Relaxed structures: PdIn

In PdIn, a fraction x of the Pd atoms was replaced by Pt. Every composition used one cell of 8 atoms with 4 of these sites, and the atoms and the lattice relaxed.

PdIn (Pm-3m), relaxed in rVV10 (VASP):
{"group": "Pm-3m", "cell": {"a": 3.334}, "sites": [["In", "1b", 0.5, 0.5, 0.5], ["Pd", "1a", 0, 0, 0]]}

PdIn (Pm-3m), relaxed in r2SCAN-L (VASP):
{"group": "Pm-3m", "cell": {"a": 3.289}, "sites": [["In", "1b", 0.5, 0.5, 0.5], ["Pd", "1a", 0, 0, 0]]}

PdIn (Pm-3m), relaxed in optB88-vdW (CP2K):
{"group": "Pm-3m", "cell": {"a": 3.32}, "sites": [["In", "1b", 0.5, 0.5, 0.5], ["Pd", "1a", 0, 0, 0]]}

Pd3PtIn4 (Im-3m), relaxed in PBEsol (our DFT code):
{"group": "Im-3m", "cell": {"a": 6.503}, "sites": [["In", "8c", 0.25, 0.25, 0.25], ["Pd", "6b", 0, 0, 0.5], ["Pt", "2a", 0, 0, 0]]}

Pd3PtIn4 (Im-3m), relaxed in r2SCAN-L (VASP):
{"group": "Im-3m", "cell": {"a": 6.588}, "sites": [["In", "8c", 0.25, 0.25, 0.25], ["Pd", "6b", 0, 0, 0.5], ["Pt", "2a", 0, 0, 0]]}

Pd3PtIn4 (Im-3m), relaxed in HSE06 (our DFT code):
{"group": "Im-3m", "cell": {"a": 6.544}, "sites": [["In", "8c", 0.25, 0.25, 0.25], ["Pd", "6b", 0, 0, 0.5], ["Pt", "2a", 0, 0, 0]]}

PdPtIn2 (P4/mmm), relaxed in r2SCAN (our DFT code):
{"group": "P4/mmm", "cell": {"a": 4.605, "c": 3.311}, "sites": [["In", "2e", 0, 0.5, 0.5], ["Pd", "1c", 0.5, 0.5, 0], ["Pt", "1a", 0, 0, 0]]}

PdPtIn2 (P4/mmm), relaxed in PBEsol (our DFT code):
{"group": "P4/mmm", "cell": {"a": 4.586, "c": 3.286}, "sites": [["In", "2e", 0, 0.5, 0.5], ["Pd", "1c", 0.5, 0.5, 0], ["Pt", "1a", 0, 0, 0]]}

PdPtIn2 (P4/mmm), relaxed in rVV10 (VASP):
{"group": "P4/mmm", "cell": {"a": 4.704, "c": 3.383}, "sites": [["In", "2e", 0, 0.5, 0.5], ["Pd", "1c", 0.5, 0.5, 0], ["Pt", "1a", 0, 0, 0]]}

PdPtIn2 (P4/mmm), relaxed in r2SCAN-L (VASP):
{"group": "P4/mmm", "cell": {"a": 4.641, "c": 3.334}, "sites": [["In", "2e", 0, 0.5, 0.5], ["Pd", "1c", 0.5, 0.5, 0], ["Pt", "1a", 0, 0, 0]]}

PdPtIn2 (P4/mmm), relaxed in HSE06 (our DFT code):
{"group": "P4/mmm", "cell": {"a": 4.589, "c": 3.336}, "sites": [["In", "2e", 0, 0.5, 0.5], ["Pd", "1c", 0.5, 0.5, 0], ["Pt", "1a", 0, 0, 0]]}

PdPtIn2 (P4/mmm), relaxed in optB88-vdW (CP2K):
{"group": "P4/mmm", "cell": {"a": 4.677, "c": 3.367}, "sites": [["In", "2e", 0, 0.5, 0.5], ["Pd", "1c", 0.5, 0.5, 0], ["Pt", "1a", 0, 0, 0]]}

PdPt3In4 (Im-3m), relaxed in PBEsol (our DFT code):
{"group": "Im-3m", "cell": {"a": 6.524}, "sites": [["In", "8c", 0.25, 0.25, 0.25], ["Pd", "2a", 0, 0, 0], ["Pt", "6b", 0, 0, 0.5]]}

PdPt3In4 (Im-3m), relaxed in r2SCAN-L (VASP):
{"group": "Im-3m", "cell": {"a": 6.607}, "sites": [["In", "8c", 0.25, 0.25, 0.25], ["Pd", "2a", 0, 0, 0], ["Pt", "6b", 0, 0, 0.5]]}

PdPt3In4 (Im-3m), relaxed in HSE06 (our DFT code):
{"group": "Im-3m", "cell": {"a": 6.555}, "sites": [["In", "8c", 0.25, 0.25, 0.25], ["Pd", "2a", 0, 0, 0], ["Pt", "6b", 0, 0, 0.5]]}

PtIn (Pm-3m), relaxed in r2SCAN (our DFT code):
{"group": "Pm-3m", "cell": {"a": 3.283}, "sites": [["In", "1b", 0.5, 0.5, 0.5], ["Pt", "1a", 0, 0, 0]]}

PtIn (Pm-3m), relaxed in rVV10 (VASP):
{"group": "Pm-3m", "cell": {"a": 3.355}, "sites": [["In", "1b", 0.5, 0.5, 0.5], ["Pt", "1a", 0, 0, 0]]}

PtIn (Pm-3m), relaxed in r2SCAN-L (VASP):
{"group": "Pm-3m", "cell": {"a": 3.308}, "sites": [["In", "1b", 0.5, 0.5, 0.5], ["Pt", "1a", 0, 0, 0]]}

PtIn (Pm-3m), relaxed in HSE06 (our DFT code):
{"group": "Pm-3m", "cell": {"a": 3.28}, "sites": [["In", "1b", 0.5, 0.5, 0.5], ["Pt", "1a", 0, 0, 0]]}

PtIn (Pm-3m), relaxed in optB88-vdW (CP2K):
{"group": "Pm-3m", "cell": {"a": 3.334}, "sites": [["In", "1b", 0.5, 0.5, 0.5], ["Pt", "1a", 0, 0, 0]]}
